Li2H4O2BrCl (P21/m)

This crystal was derived from LiH2OCl (Cmcm) by replacing 50% of the Cl by Br in an ordered pattern.

Method
PBEsol: plane-wave DFT (VASP), gave the structure
HSE06@PBE: hybrid DFT (GPAW), at the PBEsol geometry
SevenNet-0: machine-learned potential, relaxed for itself
r2SCAN: meta-GGA DFT (GPAW), at the PBEsol geometry

Computing times, on virtual CPUs of a shared server
Method | k-points | One run
PBEsol (VASP) | 4×4×3 | not given
r2SCAN (GPAW) | 4×4×3 | 14 min on 6 CPUs
HSE06@PBE (GPAW) | 2×2×2 | 2.4 min on 2 CPUs
SevenNet-0 | n/a | under 1 s on 1 CPU
One run is the wall time to compute the 20-atom cell from scratch, at fixed geometry with those k-points, plus any analysis of its bands, orbitals and charges, which differs between methods.

The formation energy's elemental references include the Br2 molecule.

Structure
The crystal is monoclinic, P21/m (No. 11), with a = 5.455 Å, b = 7.622 Å, c = 5.530 Å, β = 90.7°. Its sites are H 4f (0.078, 0.570, 0.288), 4f (0.284, 0.572, 0.097); Li 2d (1/2, 0, 1/2), 2e (0.199, 1/4, 0.172); O 4f (0.231, 0.507, 0.243); Br 2e (0.709, 1/4, 0.226); Cl 2e (0.227, 1/4, 0.714).

Properties
Property | Method and value
Band gap (eV) | PBEsol gives 4.99, HSE06@PBE gives 6.42, r2SCAN gives 5.83
Formation energy (eV/atom) | PBEsol gives −1.398, SevenNet-0 gives −1.373
Volume per atom (Å³) | PBEsol gives 11.50, SevenNet-0 gives 12.34
Mean static permittivity | PBEsol gives 9.9
Bulk modulus (GPa) | PBEsol gives 28, SevenNet-0 gives 24
Harmonic-mean electron mass (m_e) | PBEsol gives 0.413
Long-wavelength refractive index | PBEsol gives 1.70

In PBEsol the gap is nearly direct; the valence edge is mainly Br p and Cl p.

Stability
At 0 K, PBEsol finds no imaginary vibration at the zone centre, though SevenNet-0 finds a vibration that is very soft or unstable. Its PBEsol energy of mixing from LiH2OCl and LiH2OBr in the Cmcm structure is +4 meV/atom.